Zn7P (Fm-3m)

Zn7P was built from Cu7P (Fm-3m) by replacing Cu by Zn.

Our DFT code relaxed the cell in r2SCAN, with our DFT code's soft PAW datasets, plane waves to 500 eV, Gaussian smearing of 0.1 eV. A copy was also relaxed with PBEsol (our DFT code) and the machine-learned potential PET-MAD-S 1.6.

Computing times, on virtual CPUs of a shared AMD EPYC server
Method | k-points | One run
r2SCAN (our DFT code) | 9×9×9 | 29 s on 1 CPU
r2SCAN (GPAW) | 9×9×9 | not given
PBEsol (our DFT code) | 9×9×9 | 13 s on 1 CPU
MN15-L (VASP) | 9×9×9 | not given
MS2 (GPAW) | 9×9×9 | not given
HSE06 (our DFT code) | 7×7×7 | 21 s on 6 CPUs
HSE12 (our DFT code) | 7×7×7 | 42 s on 6 CPUs
PET-MAD-S 1.6 | n/a | under 1 s on 1 CPU
One run is the wall time to compute the 8-atom cell from scratch, at fixed geometry with those k-points, plus any analysis of its bands, orbitals and charges, which differs between methods.

A machine-learned potential finds that this structure, once disturbed, distorts and gains at least 11 meV per atom. The formation energy's elemental references include orthorhombic P. The density of states is a broadened average over interpolated bands, and can be 20% or more from the value at the Fermi level itself.

data_Zn7P
_symmetry_space_group_name_H-M 'Fm-3m'
_symmetry_Int_Tables_number 225
_cell_length_a 7.749
_cell_length_b 7.749
_cell_length_c 7.749
_cell_angle_alpha 90
_cell_angle_beta 90
_cell_angle_gamma 90
loop_
_atom_site_label
_atom_site_fract_x
_atom_site_fract_y
_atom_site_fract_z
P1 0 0 0.5
Zn1 0 0 0
Zn2 0 0.25 0.25

Formation energy (eV/atom): r2SCAN gives 0.108, PBEsol gives 0.079, PET-MAD-S 1.6 gives 0.089
Volume per atom (Å³): r2SCAN gives 14.54, PBEsol gives 14.30, PET-MAD-S 1.6 gives 14.34
Bulk modulus (GPa): PBEsol gives 94, PET-MAD-S 1.6 gives 80
Density of states at E_F (states/eV per atom): r2SCAN gives 0.30, PBEsol gives 0.30

It has no band gap in r2SCAN, and the states at the Fermi level are mainly Zn p and Zn s. It has none in HSE06 or HSE12 either. BLYP in the program VASP disagrees on the volume per atom, giving 16.71 Å³.

At 0 K, PBEsol finds no imaginary vibration at the zone centre, though PET-MAD-S 1.6 finds it unstable, with imaginary vibration at the zone centre (down to 54i cm⁻¹). In r2SCAN it is unstable against its elements.